Crystal record: Bi3InTe6 (R3m)

The starting structure is a calculated one, made by putting other elements into a structure from the Materials Project or the Crystallography Open Database and relaxing it with the learned potential PET-OMat.

How was it computed?
r2SCAN+D3(BJ): meta-GGA DFT (VASP), gave the structure
HSE06+D3(BJ): hybrid DFT (VASP), at the r2SCAN+D3(BJ) geometry
rev-vdW-DF2: plane-wave DFT (VASP), relaxed for itself

Computing times, on virtual CPUs of a shared AMD EPYC server
Method | k-points | One run
r2SCAN+D3(BJ) (VASP) | 6×6×6 | 3.3 min on 4 CPUs
rev-vdW-DF2 (VASP) | 6×6×6 | 2 min on 4 CPUs
r2SCAN+rVV10 (VASP) | 6×6×6 | 26 min on 2 CPUs
r2SCAN-L (VASP) | 6×6×6 | 5.4 min on 2 CPUs
HSE06+D3(BJ) (VASP) | 4×4×4 | 31 min on 16 CPUs
One run is the wall time to compute the 10-atom cell from scratch, at fixed geometry with those k-points, plus any analysis of its bands, orbitals and charges, which differs between methods.

Spin-orbit coupling is left out of the properties listed below, though the crystal holds Bi and Te.

Where are the atoms?
The crystal is trigonal (R3m). Its primitive cell in extended XYZ format, in Å:
10
Lattice="4.3583 0 0 -2.1792 -3.7744 0 0 2.5163 -20.6591" pbc="T T T"
In 2.179 1.258 -16.65
Te 0 0 -12.191
Te 0 0 -18.556
Te 0 -2.516 -4.618
Te 2.179 -1.258 -1.692
Te 2.179 -1.258 -8.394
Te 2.179 -1.258 -15.203
Bi 2.179 -1.258 -20.626
Bi 0 0 -6.356
Bi 2.179 1.258 -10.467

What is known of its stability?
At 0 K, the machine-learned potential PET-OMAD-S+D3(BJ) finds no imaginary vibration in a supercell of 40 atoms.

What does the calculation predict?
Band gap (eV): r2SCAN+D3(BJ) gives 0.28, HSE06+D3(BJ) gives 0.50, rev-vdW-DF2 gives 0.02
Formation energy (eV/atom): r2SCAN+D3(BJ) gives −0.293, rev-vdW-DF2 gives −0.227
Volume per atom (Å³): r2SCAN+D3(BJ) gives 33.98, rev-vdW-DF2 gives 33.77

The machine-learned potential PET-OMAD-S+D3(BJ) disagrees on the volume per atom, giving 30.64 Å³.